Relaxed structures: Mg2HfZrN4

Biaxial strain was applied to Mg2HfZrN4 in the (010) plane. Positive strain is tensile. Indices refer to the conventional cell of the ordered crystal (P2/m). On the hexagonal axes of the simpler crystal in which Zr and Hf aren't told apart, (010) is of the type {11-20}. The atoms and the rest of the lattice relaxed, so that the only stress is the imposed one.

Mg2HfZrN4 (P2/m), relaxed in MS1 (VASP):
{"group": "P2/m", "cell": {"a": 5.439, "b": 3.193, "c": 5.531, "beta": 109.82}, "sites": [["Hf", "1e", 0.5, 0.5, 0], ["Mg", "1a", 0, 0, 0], ["Mg", "1f", 0, 0.5, 0.5], ["N", "2m", 0.2624, 0, 0.7567], ["N", "2n", 0.2617, 0.5, 0.2513], ["Zr", "1g", 0.5, 0, 0.5]]}

Mg2HfZrN4 (P2/m), +1.2% biaxial strain in the (010) plane, relaxed in r2SCAN (VASP):
{"group": "P2/m", "cell": {"a": 5.5, "b": 3.179, "c": 5.596, "beta": 109.83}, "sites": [["Hf", "1e", 0.5, 0.5, 0], ["Mg", "1a", 0, 0, 0], ["Mg", "1f", 0, 0.5, 0.5], ["N", "2m", 0.2642, 0, 0.7565], ["N", "2n", 0.2635, 0.5, 0.251], ["Zr", "1g", 0.5, 0, 0.5]]}

Mg2HfZrN4 (P2/m), +1.2% biaxial strain in the (010) plane, relaxed in PBEsol (Quantum ESPRESSO):
{"group": "P2/m", "cell": {"a": 5.49, "b": 3.175, "c": 5.589, "beta": 109.84}, "sites": [["Hf", "1e", 0.5, 0.5, 0], ["Mg", "1a", 0, 0, 0], ["Mg", "1f", 0, 0.5, 0.5], ["N", "2m", 0.2645, 0, 0.7556], ["N", "2n", 0.2645, 0.5, 0.2523], ["Zr", "1g", 0.5, 0, 0.5]]}

Mg2HfZrN4 (P2/m), +1.2% biaxial strain in the (010) plane, relaxed in MS1 (VASP):
{"group": "P2/m", "cell": {"a": 5.504, "b": 3.18, "c": 5.597, "beta": 109.82}, "sites": [["Hf", "1e", 0.5, 0.5, 0], ["Mg", "1a", 0, 0, 0], ["Mg", "1f", 0, 0.5, 0.5], ["N", "2m", 0.2641, 0, 0.7565], ["N", "2n", 0.2634, 0.5, 0.251], ["Zr", "1g", 0.5, 0, 0.5]]}

Mg2HfZrN4 (P2/m), +2.4% biaxial strain in the (010) plane, relaxed in r2SCAN (VASP):
{"group": "P2/m", "cell": {"a": 5.565, "b": 3.167, "c": 5.663, "beta": 109.83}, "sites": [["Hf", "1e", 0.5, 0.5, 0], ["Mg", "1a", 0, 0, 0], ["Mg", "1f", 0, 0.5, 0.5], ["N", "2m", 0.2659, 0, 0.7564], ["N", "2n", 0.2652, 0.5, 0.2507], ["Zr", "1g", 0.5, 0, 0.5]]}

Mg2HfZrN4 (P2/m), +2.4% biaxial strain in the (010) plane, relaxed in PBEsol (Quantum ESPRESSO):
{"group": "P2/m", "cell": {"a": 5.555, "b": 3.162, "c": 5.655, "beta": 109.84}, "sites": [["Hf", "1e", 0.5, 0.5, 0], ["Mg", "1a", 0, 0, 0], ["Mg", "1f", 0, 0.5, 0.5], ["N", "2m", 0.2662, 0, 0.7554], ["N", "2n", 0.2662, 0.5, 0.252], ["Zr", "1g", 0.5, 0, 0.5]]}

Mg2HfZrN4 (P2/m), +2.4% biaxial strain in the (010) plane, relaxed in MS1 (VASP):
{"group": "P2/m", "cell": {"a": 5.57, "b": 3.168, "c": 5.663, "beta": 109.82}, "sites": [["Hf", "1e", 0.5, 0.5, 0], ["Mg", "1a", 0, 0, 0], ["Mg", "1f", 0, 0.5, 0.5], ["N", "2m", 0.2658, 0, 0.7564], ["N", "2n", 0.265, 0.5, 0.2507], ["Zr", "1g", 0.5, 0, 0.5]]}

Mg2HfZrN4 (P2/m), +3.6% biaxial strain in the (010) plane, relaxed in r2SCAN (VASP):
{"group": "P2/m", "cell": {"a": 5.63, "b": 3.157, "c": 5.729, "beta": 109.83}, "sites": [["Hf", "1e", 0.5, 0.5, 0], ["Mg", "1a", 0, 0, 0], ["Mg", "1f", 0, 0.5, 0.5], ["N", "2m", 0.2676, 0, 0.7563], ["N", "2n", 0.267, 0.5, 0.2506], ["Zr", "1g", 0.5, 0, 0.5]]}

Mg2HfZrN4 (P2/m), +3.6% biaxial strain in the (010) plane, relaxed in PBEsol (Quantum ESPRESSO):
{"group": "P2/m", "cell": {"a": 5.62, "b": 3.151, "c": 5.721, "beta": 109.84}, "sites": [["Hf", "1e", 0.5, 0.5, 0], ["Mg", "1a", 0, 0, 0], ["Mg", "1f", 0, 0.5, 0.5], ["N", "2m", 0.2679, 0, 0.7553], ["N", "2n", 0.2681, 0.5, 0.2518], ["Zr", "1g", 0.5, 0, 0.5]]}

Mg2HfZrN4 (P2/m), +3.6% biaxial strain in the (010) plane, relaxed in MS1 (VASP):
{"group": "P2/m", "cell": {"a": 5.635, "b": 3.157, "c": 5.73, "beta": 109.82}, "sites": [["Hf", "1e", 0.5, 0.5, 0], ["Mg", "1a", 0, 0, 0], ["Mg", "1f", 0, 0.5, 0.5], ["N", "2m", 0.2675, 0, 0.7564], ["N", "2n", 0.2668, 0.5, 0.2506], ["Zr", "1g", 0.5, 0, 0.5]]}

Mg2HfZrN4 (P2/m), +3.6% biaxial strain in the (010) plane, other dimensions held, relaxed in r2SCAN (VASP):
{"group": "P2/m", "cell": {"a": 5.63, "b": 3.192, "c": 5.729, "beta": 109.83}, "sites": [["Hf", "1e", 0.5, 0.5, 0], ["Mg", "1a", 0, 0, 0], ["Mg", "1f", 0, 0.5, 0.5], ["N", "2m", 0.2684, 0, 0.7572], ["N", "2n", 0.2678, 0.5, 0.2515], ["Zr", "1g", 0.5, 0, 0.5]]}

Mg2HfZrN4 (P2/m), +3.6% biaxial strain in the (010) plane, other dimensions held, relaxed in PBEsol (Quantum ESPRESSO):
{"group": "P2/m", "cell": {"a": 5.62, "b": 3.189, "c": 5.721, "beta": 109.84}, "sites": [["Hf", "1e", 0.5, 0.5, 0], ["Mg", "1a", 0, 0, 0], ["Mg", "1f", 0, 0.5, 0.5], ["N", "2m", 0.2688, 0, 0.7563], ["N", "2n", 0.2689, 0.5, 0.2528], ["Zr", "1g", 0.5, 0, 0.5]]}

Mg2HfZrN4 (P2/m), +3.6% biaxial strain in the (010) plane, other dimensions held, relaxed in MS1 (VASP):
{"group": "P2/m", "cell": {"a": 5.635, "b": 3.193, "c": 5.73, "beta": 109.82}, "sites": [["Hf", "1e", 0.5, 0.5, 0], ["Mg", "1a", 0, 0, 0], ["Mg", "1f", 0, 0.5, 0.5], ["N", "2m", 0.2683, 0, 0.7573], ["N", "2n", 0.2676, 0.5, 0.2515], ["Zr", "1g", 0.5, 0, 0.5]]}
